Relaxed structures: Rb2O

Films of Rb2O with (11-20) faces were cut to different thicknesses. Each has the bulk's composition, and bare surfaces. The in-plane lattice was held at the bulk's, and all atoms relaxed.

Rb2O (R-3m), relaxed in AM05 (SIESTA):
{"group": "R-3m", "cell": {"a": 4.194, "c": 39.219}, "sites": [["O", "6c", 0, 0, 0.4126], ["Rb", "6c", 0, 0, 0.1128], ["Rb", "6c", 0, 0, 0.2872]]}

The (11-20) surface of Rb2O (R-3m), 4.2 Å film, relaxed in PBEsol (our DFT code):
12
Lattice="12.7979 0.0003 0 -1.3599 7.0963 0 0 0 15.0857" pbc="T T F"
Rb 0.393 1.611 6.077
Rb 11.045 5.486 6.077
Rb 9.154 2.025 6.563
Rb 2.284 5.072 6.563
O 10.905 0.309 7.054
O 0.533 6.787 7.054
O 1.213 3.239 8.032
O 10.225 3.857 8.032
Rb 2.964 1.523 8.523
Rb 8.474 5.573 8.523
Rb 11.725 1.937 9.009
Rb -0.287 5.159 9.009

The (11-20) surface of Rb2O (R-3m), 4.2 Å film, relaxed in AM05 (SIESTA):
12
Lattice="13.4894 0.1231 0 -1.3653 7.1243 0 0 0 15.0857" pbc="T T F"
Rb 0.424 1.613 6.074
Rb 11.7 5.635 6.074
Rb 9.84 2.075 6.51
Rb 2.284 5.172 6.51
O 11.571 0.384 7.143
O 0.553 6.863 7.143
O 1.236 3.301 7.943
O 10.888 3.946 7.943
Rb 2.966 1.61 8.576
Rb 9.158 5.637 8.576
Rb 12.383 2.072 9.011
Rb -0.259 5.175 9.011

The (11-20) surface of Rb2O (R-3m), 6.3 Å film, relaxed in PBEsol (our DFT code):
18
Lattice="12.7979 0.0003 0 -1.3599 7.0963 0 0 0 17.1715" pbc="T T F"
Rb 0.618 1.552 5.631
Rb 10.82 5.544 5.631
O 11.047 0.563 6.415
O 0.391 6.533 6.415
Rb 9.153 2.252 6.505
Rb 2.285 4.844 6.505
Rb 2.766 0.994 8.586
Rb 11.968 1.9 8.586
O 1.61 3.358 8.586
O 9.828 3.738 8.586
Rb -0.53 5.197 8.586
Rb 8.672 6.103 8.586
Rb 9.153 2.252 10.667
Rb 2.285 4.844 10.667
O 11.047 0.563 10.757
O 0.391 6.533 10.757
Rb 0.618 1.552 11.541
Rb 10.82 5.544 11.541

The (11-20) surface of Rb2O (R-3m), 6.3 Å film, relaxed in AM05 (SIESTA):
18
Lattice="13.4894 0.1231 0 -1.3653 7.1243 0 0 0 17.1715" pbc="T T F"
Rb 0.617 1.558 5.607
Rb 11.507 5.689 5.607
O 11.734 0.668 6.408
O 0.39 6.58 6.408
Rb 9.839 2.355 6.484
Rb 2.286 4.893 6.484
Rb 2.812 1.036 8.586
Rb 12.66 2.007 8.586
O 1.64 3.401 8.586
O 10.484 3.846 8.586
Rb -0.536 5.24 8.586
Rb 9.313 6.212 8.586
Rb 9.839 2.355 10.687
Rb 2.286 4.893 10.687
O 11.734 0.668 10.763
O 0.39 6.58 10.763
Rb 0.617 1.558 11.564
Rb 11.507 5.689 11.564

The (11-20) surface of Rb2O (R-3m), 8.3 Å film, relaxed in PBEsol (our DFT code):
24
Lattice="12.7979 0.0003 0 -1.3599 7.0963 0 0 0 19.2572" pbc="T T F"
Rb 1.469 1.519 6.39
Rb 8.354 2.251 6.357
Rb 3.084 4.846 6.357
Rb 9.969 5.578 6.39
O 9.926 0.435 7.03
O 1.512 6.662 7.03
O 2.418 3.151 8.292
O 9.02 3.945 8.292
Rb 4.143 1.081 8.72
Rb 7.295 6.016 8.72
Rb 10.814 1.987 8.867
Rb 0.624 5.109 8.867
Rb 1.304 1.561 10.39
Rb 10.134 5.536 10.39
Rb 7.975 2.468 10.537
Rb 3.463 4.629 10.537
O 9.7 0.397 10.966
O 1.738 6.7 10.966
O 2.192 3.114 12.227
O 9.246 3.983 12.227
Rb 3.764 1.297 12.9
Rb 10.649 2.03 12.867
Rb 0.789 5.067 12.867
Rb 7.674 5.799 12.9

The (11-20) surface of Rb2O (R-3m), 8.3 Å film, relaxed in AM05 (SIESTA):
24
Lattice="13.4894 0.1231 0 -1.3653 7.1243 0 0 0 19.2572" pbc="T T F"
Rb 8.919 2.32 6.343
Rb 3.205 4.928 6.343
Rb 1.597 1.517 6.373
Rb 10.527 5.73 6.373
O 10.461 0.509 7.076
O 1.663 6.738 7.076
O 2.519 3.196 8.235
O 9.605 4.052 8.235
Rb 4.299 1.153 8.726
Rb 7.825 6.094 8.726
Rb 11.416 2.086 8.863
Rb 0.709 5.161 8.863
Rb 1.391 1.599 10.394
Rb 10.733 5.648 10.394
Rb 8.508 2.532 10.531
Rb 3.616 4.715 10.531
O 10.288 0.489 11.022
O 1.836 6.758 11.022
O 2.345 3.176 12.182
O 9.779 4.071 12.182
Rb 3.888 1.366 12.914
Rb 11.21 2.168 12.884
Rb 0.914 5.08 12.884
Rb 8.236 5.882 12.914
